Tetragonal NdMn9Si4 from first principles

The starting structure is that of SrCu9Ge4 (I4/mcm), with Sr replaced by Nd, Cu replaced by Mn, and Ge replaced by Si.

VASP relaxed the atoms and the lattice in PBE, with PBE PAW potentials (Si, Mn_pv, Nd_3), a 520 eV cutoff, Gaussian smearing of 0.1 eV and 5×5×5 k-points along the computed cell's own vectors. The spins are collinear and spin–orbit coupling is left out, so no moment has an orbital part. An atom's moment is the part within a sphere round it, so the atoms' moments needn't add up to the cell's. In a test, such moments on V to Ni lay typically 0.2 to 0.4 μB from measured ordered moments. In a test, a search of spin orders like the one below ended with antiparallel spins for three in four known antiferromagnets, and with parallel ones for seven in eight ferromagnets.

Computing times, on virtual CPUs of a shared server
Method | k-points | Work | Runs | Total CPU time
PBE (VASP) | 5×5×5 | 1 cell of 28 atoms, relaxed | 4 | 51 h
A total includes any relaxation, mostly from another method's geometry, and further runs for band edges, spin states, other properties or references, whose cells and meshes can differ.

The 4f electrons of Nd are frozen in the core, as in Nd³⁺, so no computed moment includes theirs. By Hund's rules the free ion has 3.27 μB, from spin and orbit together, and a crystal's field can lower that. The PBE formation energy is against the pure elements, each relaxed by the same method, and has no fitted corrections. In a test on known compounds, such values lay typically 0.05 eV per atom from measured enthalpies, and over 0.18 in one case of ten. It doesn't show whether the crystal is stable against other compounds.

Net spin moment of the 28-atom cell, without the 4f electrons of Nd: PBE gives 13.03 μB
Formation energy: PBE gives −0.374 eV/atom
Volume: PBE gives 12.87 Å³ per atom

In PBE the state given has parallel spins, and no gap or one of under 0.1 eV. Its spins started with sizes of 4 μB on Mn. The crystal was first relaxed from a start with parallel spins, and two other patterns of signs were then tried at that geometry. The first state is the one given. The nearest other had antiparallel spins that don't cancel, with a net moment of 10.25 μB for this cell, and lay 4 meV per atom of Mn above it. So small a difference leaves the true order open. The relaxation kept the symmetry of the atoms and their starting spins. Any distortions of under 0.02 Å were then averaged out.

The crystal is tetragonal, I4/mcm (No. 140), with a = 7.862 Å, c = 11.657 Å. These and the sites are of the conventional cell, and the computed one has 28 atoms.

Element | Site | Position | Spin moment in PBE, without the 4f electrons of Nd (μB)
Si | 16l | 0.3234, 0.1766, 0.1217 | −0.04
Mn | 16l | 0.1184, 0.3816, 0.1758 | 1.51
Mn | 16k | 0.0575, 0.1906, 0 | −0.13
Mn | 4d | 0, 1/2, 0 | 1.22
Nd | 4a | 0, 0, 1/4 | −0.08